Relaxed structures: TiRu4Al3

In TiRu4Al3, every Ru atom was replaced by Co, Cu, Ir or Pt. Each began in the structure of TiRu4Al3, and the atoms and the lattice relaxed within its symmetry.

TiRu4Al3 (P4/mmm), relaxed in PBEsol (VASP):
{"group": "P4/mmm", "cell": {"a": 5.981, "c": 3.001}, "sites": [["Al", "1c", 0.5, 0.5, 0], ["Al", "2f", 0, 0.5, 0], ["Ru", "4k", 0.2522, 0.2522, 0.5], ["Ti", "1a", 0, 0, 0]]}

TiRu4Al3 (P4/mmm), relaxed in MS2 (VASP):
{"group": "P4/mmm", "cell": {"a": 5.986, "c": 3.007}, "sites": [["Al", "1c", 0.5, 0.5, 0], ["Al", "2f", 0, 0.5, 0], ["Ru", "4k", 0.2524, 0.2524, 0.5], ["Ti", "1a", 0, 0, 0]]}

TiCo4Al3 (P4/mmm), relaxed in PBEsol (VASP):
{"group": "P4/mmm", "cell": {"a": 5.633, "c": 2.924}, "sites": [["Al", "1c", 0.5, 0.5, 0], ["Al", "2f", 0, 0.5, 0], ["Co", "4k", 0.2494, 0.2494, 0.5], ["Ti", "1a", 0, 0, 0]]}

TiCu4Al3 (P4/mmm), relaxed in PBEsol (VASP):
{"group": "P4/mmm", "cell": {"a": 6.081, "c": 2.851}, "sites": [["Al", "1c", 0.5, 0.5, 0], ["Al", "2f", 0, 0.5, 0], ["Cu", "4k", 0.2578, 0.2578, 0.5], ["Ti", "1a", 0, 0, 0]]}

TiIr4Al3 (P4/mmm), relaxed in PBEsol (VASP):
{"group": "P4/mmm", "cell": {"a": 5.816, "c": 3.263}, "sites": [["Al", "1c", 0.5, 0.5, 0], ["Al", "2f", 0, 0.5, 0], ["Ir", "4k", 0.2508, 0.2508, 0.5], ["Ti", "1a", 0, 0, 0]]}

TiPt4Al3 (P4/mmm), unstable to distortion according to a learned potential, relaxed in PBEsol (VASP):
{"group": "P4/mmm", "cell": {"a": 6.464, "c": 2.792}, "sites": [["Al", "1c", 0.5, 0.5, 0], ["Al", "2f", 0, 0.5, 0], ["Pt", "4k", 0.2564, 0.2564, 0.5], ["Ti", "1a", 0, 0, 0]]}

TiPt4Al3 (P4/mmm), unstable to distortion according to a learned potential, relaxed in MS2 (VASP):
{"group": "P4/mmm", "cell": {"a": 6.463, "c": 2.787}, "sites": [["Al", "1c", 0.5, 0.5, 0], ["Al", "2f", 0, 0.5, 0], ["Pt", "4k", 0.2571, 0.2571, 0.5], ["Ti", "1a", 0, 0, 0]]}

TiPt4Al3 (P4/mmm), held on the lattice of TiRu4Al3, relaxed in r2SCAN (VASP):
{"group": "P4/mmm", "cell": {"a": 6.003, "c": 3.014}, "sites": [["Al", "1c", 0.5, 0.5, 0], ["Al", "2f", 0, 0.5, 0], ["Pt", "4k", 0.2544, 0.2544, 0.5], ["Ti", "1a", 0, 0, 0]]}

TiPt4Al3 (P4/mmm), held on the lattice of TiRu4Al3, relaxed in PBEsol (VASP):
{"group": "P4/mmm", "cell": {"a": 5.981, "c": 3.001}, "sites": [["Al", "1c", 0.5, 0.5, 0], ["Al", "2f", 0, 0.5, 0], ["Pt", "4k", 0.2544, 0.2544, 0.5], ["Ti", "1a", 0, 0, 0]]}
